Relaxed structures: Ce3Tl

Biaxial strain was applied to Ce3Tl in the (001) plane. Positive strain is tensile. The atoms and the rest of the lattice relaxed, so that the only stress is the imposed one.

Ce3Tl (Pm-3m), spin-polarized, unstable to distortion according to a learned potential, relaxed in r2SCAN (VASP) (doubtful):
{"group": "Pm-3m", "cell": {"a": 4.891}, "sites": [["Ce", "3c", 0, 0.5, 0.5], ["Tl", "1a", 0, 0, 0]]}

Ce3Tl (Pm-3m), +1% biaxial strain in the (001) plane, spin-polarized, relaxed in PBEsol (VASP):
{"group": "P4/mmm", "cell": {"a": 4.757, "c": 4.654}, "sites": [["Ce", "1c", 0.5, 0.5, 0], ["Ce", "2e", 0, 0.5, 0.5], ["Tl", "1a", 0, 0, 0]]}

Ce3Tl (Pm-3m), +2% biaxial strain in the (001) plane, spin-polarized, relaxed in PBEsol (VASP):
{"group": "P4/mmm", "cell": {"a": 4.804, "c": 4.6}, "sites": [["Ce", "1c", 0.5, 0.5, 0], ["Ce", "2e", 0, 0.5, 0.5], ["Tl", "1a", 0, 0, 0]]}

Ce3Tl (Pm-3m), +2% biaxial strain in the (001) plane, spin-polarized, relaxed in r2SCAN (VASP) (doubtful):
{"group": "P4/mmm", "cell": {"a": 4.989, "c": 4.805}, "sites": [["Ce", "1c", 0.5, 0.5, 0], ["Ce", "2e", 0, 0.5, 0.5], ["Tl", "1a", 0, 0, 0]]}

Ce3Tl (Pm-3m), +3% biaxial strain in the (001) plane, spin-polarized, relaxed in PBEsol (VASP):
{"group": "P4/mmm", "cell": {"a": 4.851, "c": 4.549}, "sites": [["Ce", "1c", 0.5, 0.5, 0], ["Ce", "2e", 0, 0.5, 0.5], ["Tl", "1a", 0, 0, 0]]}

Ce3Tl (Pm-3m), +3% biaxial strain in the (001) plane, spin-polarized, relaxed in r2SCAN (VASP) (doubtful):
{"group": "P4/mmm", "cell": {"a": 5.038, "c": 4.764}, "sites": [["Ce", "1c", 0.5, 0.5, 0], ["Ce", "2e", 0, 0.5, 0.5], ["Tl", "1a", 0, 0, 0]]}

Ce3Tl (Pm-3m), +3% biaxial strain in the (001) plane, other dimensions held, spin-polarized, relaxed in PBEsol (VASP):
{"group": "P4/mmm", "cell": {"a": 4.851, "c": 4.71}, "sites": [["Ce", "1c", 0.5, 0.5, 0], ["Ce", "2e", 0, 0.5, 0.5], ["Tl", "1a", 0, 0, 0]]}

Ce3Tl (Pm-3m), +3% biaxial strain in the (001) plane, other dimensions held, spin-polarized, relaxed in r2SCAN (VASP) (doubtful):
{"group": "P4/mmm", "cell": {"a": 5.038, "c": 4.891}, "sites": [["Ce", "1c", 0.5, 0.5, 0], ["Ce", "2e", 0, 0.5, 0.5], ["Tl", "1a", 0, 0, 0]]}
